Relaxed structures: WO2

Films of WO2 with (100) faces were cut to different thicknesses. Each has the bulk's composition, and bare surfaces. The in-plane lattice was held at the bulk's, and all atoms relaxed.

The (100) surface of WO2 (P42/mnm), 4.9 Å film, relaxed in LDA (Quantum ESPRESSO):
6
Lattice="4.9318 0 0 0 2.6599 0 0 0 17.6321" pbc="T T F"
O 4.372 1.33 6.261
W 4.598 0 7.639
O 0.894 1.33 8.514
O 3.36 0 9.118
W 2.132 1.33 9.993
O 1.906 0 11.371

The (100) surface of WO2 (P42/mnm), 7.4 Å film, relaxed in LDA (Quantum ESPRESSO):
9
Lattice="4.9318 0 0 0 2.6599 0 0 0 20.0984" pbc="T T F"
O 4.673 1.33 6.274
W 4.926 0 7.648
O 1.195 1.33 8.518
O 3.61 0 8.998
W 2.466 1.33 10.049
O 1.322 0 11.1
O 3.737 1.33 11.58
W 0.005 0 12.451
O 0.259 1.33 13.824

The (100) surface of WO2 (P42/mnm), 9.9 Å film, relaxed in LDA (Quantum ESPRESSO):
12
Lattice="4.9318 0 0 0 2.6599 0 0 0 22.5647" pbc="T T F"
O 4.537 1.33 6.282
W 4.767 0 7.657
O 1.056 1.33 8.489
O 3.428 0 8.967
W 2.301 1.33 10.063
O 1.171 0 11.084
O 3.637 1.33 11.481
W 4.767 0 12.502
O 0.962 1.33 13.598
O 3.522 0 14.075
W 2.302 1.33 14.908
O 2.072 0 16.282

The (100) surface of WO2 (P42/mnm), 12.3 Å film, relaxed in LDA (Quantum ESPRESSO):
15
Lattice="4.9318 0 0 0 2.6599 0 0 0 25.0311" pbc="T T F"
O 4.693 1.33 6.288
W 0.012 0 7.66
O 1.244 1.33 8.471
O 3.599 0 8.957
W 2.476 1.33 10.063
O 1.346 0 11.08
O 3.822 1.33 11.454
W 0 0 12.516
O 1.109 1.33 13.577
O 3.586 0 13.952
W 2.456 1.33 14.968
O 1.333 0 16.074
O 3.688 1.33 16.56
W 4.92 0 17.371
O 0.239 1.33 18.743
